Relaxed structures: SnGeSi

Films of SnGeSi with (010) faces were cut to different thicknesses. Hydrogen caps every broken bond. Indices refer to the conventional cell of the ordered crystal (Imma). The in-plane lattice was held at the bulk's, and all atoms relaxed.

SnGeSi (Imma), relaxed in r2SCAN:
{"group": "Imma", "cell": {"a": 4.124, "b": 4.181, "c": 17.819}, "sites": [["Ge", "4e", 0, 0.25, 0.5389], ["Si", "4e", 0, 0.25, 0.8862], ["Sn", "4e", 0, 0.25, 0.1987]]}

The (010) surface of SnGeSi (Imma), 4.2 Å film, hydrogen-capped, relaxed in r2SCAN:
24
Lattice="17.8156 0 0 0 4.1249 0 0 0 17.9325" pbc="T T F"
H 11.539 0 6.406
H 15.184 2.062 6.406
H 5.979 0 6.827
H 17.652 0 6.754
H 2.929 2.062 6.827
H 9.071 2.062 6.754
Sn 12.469 0 7.848
Sn 14.254 2.062 7.848
Ge 0.738 0 8
Si 6.877 0 8.02
Si 2.031 2.062 8.02
Ge 8.169 2.062 8
Si 10.939 0 9.913
Ge 17.077 0 9.933
Ge 9.646 2.062 9.933
Si 15.784 2.062 9.913
Sn 5.346 0 10.084
Sn 3.561 2.062 10.084
H 11.836 0 11.106
H 14.887 2.062 11.106
H 0.164 0 11.179
H 8.744 2.062 11.179
H 6.277 0 11.527
H 2.631 2.062 11.527

The (010) surface of SnGeSi (Imma), 4.2 Å film, hydrogen-capped, relaxed in PBEsol:
24
Lattice="17.7781 0 0 0 4.106 0 0 0 17.9325" pbc="T T F"
H 11.509 0 6.409
H 15.158 2.053 6.409
H 17.595 0 6.745
H 9.073 2.053 6.745
H 5.955 0 6.814
H 2.934 2.053 6.814
Sn 12.441 0 7.858
Sn 14.226 2.053 7.858
Ge 0.733 0 7.997
Si 6.862 0 8.016
Si 2.027 2.053 8.016
Ge 8.157 2.053 7.997
Si 10.916 0 9.916
Ge 17.046 0 9.936
Ge 9.622 2.053 9.936
Si 15.751 2.053 9.916
Sn 5.337 0 10.074
Sn 3.552 2.053 10.074
H 11.823 0 11.118
H 14.844 2.053 11.118
H 0.183 0 11.187
H 8.706 2.053 11.187
H 6.269 0 11.524
H 2.62 2.053 11.524

The (010) surface of SnGeSi (Imma), 6.3 Å film, hydrogen-capped, relaxed in r2SCAN:
30
Lattice="17.8156 0 0 0 4.1249 0 0 0 20.023" pbc="T T F"
H 11.549 0 6.493
H 15.175 2.062 6.493
H 6.06 0 6.71
H 2.847 2.062 6.71
H 17.554 0 6.806
H 9.17 2.062 6.806
Si 6.9 0 7.945
Sn 12.465 0 7.947
Si 2.008 2.062 7.945
Sn 14.258 2.062 7.947
Ge 0.712 0 7.999
Ge 8.196 2.062 7.999
Sn 5.358 0 10.012
Si 10.921 0 10.012
Ge 17.132 0 10.012
Sn 3.549 2.062 10.012
Ge 9.591 2.062 10.012
Si 15.802 2.062 10.012
Ge 0.712 0 12.024
Ge 8.196 2.062 12.024
Si 6.9 0 12.078
Sn 12.465 0 12.076
Si 2.008 2.062 12.078
Sn 14.258 2.062 12.076
H 17.554 0 13.217
H 9.17 2.062 13.217
H 6.06 0 13.313
H 2.847 2.062 13.313
H 11.549 0 13.53
H 15.175 2.062 13.53

The (010) surface of SnGeSi (Imma), 6.3 Å film, hydrogen-capped, relaxed in PBEsol:
30
Lattice="17.7781 0 0 0 4.106 0 0 0 20.023" pbc="T T F"
H 11.516 0 6.493
H 15.151 2.053 6.493
H 6.031 0 6.705
H 2.858 2.053 6.705
H 17.5 0 6.798
H 9.167 2.053 6.798
Si 6.884 0 7.947
Si 2.005 2.053 7.947
Ge 0.708 0 7.999
Sn 12.437 0 7.953
Ge 8.181 2.053 7.999
Sn 14.23 2.053 7.953
Sn 5.35 0 10.012
Si 10.901 0 10.012
Ge 17.096 0 10.012
Sn 3.539 2.053 10.012
Ge 9.571 2.053 10.012
Si 15.766 2.053 10.012
Ge 0.708 0 12.024
Ge 8.181 2.053 12.024
Si 6.884 0 12.076
Sn 12.437 0 12.07
Si 2.005 2.053 12.076
Sn 14.23 2.053 12.07
H 17.5 0 13.225
H 9.167 2.053 13.225
H 6.031 0 13.318
H 2.858 2.053 13.318
H 11.516 0 13.53
H 15.151 2.053 13.53

The (010) surface of SnGeSi (Imma), 8.4 Å film, hydrogen-capped, relaxed in r2SCAN:
36
Lattice="17.8156 0 0 0 4.1249 0 0 0 22.1135" pbc="T T F"
H 11.548 0 6.468
H 15.175 2.062 6.468
H 6.088 0 6.711
H 2.82 2.062 6.711
H 17.531 0 6.839
H 9.193 2.062 6.839
Sn 12.464 0 7.924
Sn 14.26 2.062 7.924
Ge 0.698 0 8.026
Si 6.916 0 7.954
Si 1.991 2.062 7.954
Ge 8.209 2.062 8.026
Sn 5.361 0 10.012
Si 10.941 0 10.006
Ge 17.116 0 10.042
Sn 3.547 2.062 10.012
Ge 9.607 2.062 10.042
Si 15.783 2.062 10.006
Ge 0.7 0 12.072
Si 6.875 0 12.107
Sn 12.455 0 12.101
Si 2.033 2.062 12.107
Ge 8.208 2.062 12.072
Sn 14.269 2.062 12.101
Ge 17.117 0 14.088
Ge 9.606 2.062 14.088
Sn 5.352 0 14.189
Si 10.899 0 14.159
Sn 3.556 2.062 14.189
Si 15.824 2.062 14.159
H 0.285 0 15.274
H 8.623 2.062 15.274
H 11.727 0 15.403
H 14.996 2.062 15.403
H 6.267 0 15.645
H 2.641 2.062 15.645

The (010) surface of SnGeSi (Imma), 8.4 Å film, hydrogen-capped, relaxed in PBEsol:
36
Lattice="17.7781 0 0 0 4.106 0 0 0 22.1135" pbc="T T F"
H 11.517 0 6.47
H 15.151 2.053 6.47
H 6.053 0 6.711
H 2.836 2.053 6.711
H 17.482 0 6.832
H 9.185 2.053 6.832
Sn 12.436 0 7.932
Sn 14.231 2.053 7.932
Ge 0.698 0 8.027
Si 6.897 0 7.96
Si 1.992 2.053 7.96
Ge 8.192 2.053 8.027
Sn 5.352 0 10.018
Si 10.918 0 10.007
Ge 17.081 0 10.042
Sn 3.537 2.053 10.018
Ge 9.586 2.053 10.042
Si 15.749 2.053 10.007
Ge 0.697 0 12.071
Si 6.86 0 12.106
Sn 12.426 0 12.096
Si 2.029 2.053 12.106
Ge 8.192 2.053 12.071
Sn 14.241 2.053 12.096
Ge 17.081 0 14.086
Ge 9.587 2.053 14.086
Sn 5.342 0 14.181
Si 10.881 0 14.153
Sn 3.547 2.053 14.181
Si 15.786 2.053 14.153
H 0.296 0 15.281
H 8.593 2.053 15.281
H 11.725 0 15.402
H 14.942 2.053 15.402
H 6.262 0 15.643
H 2.628 2.053 15.643
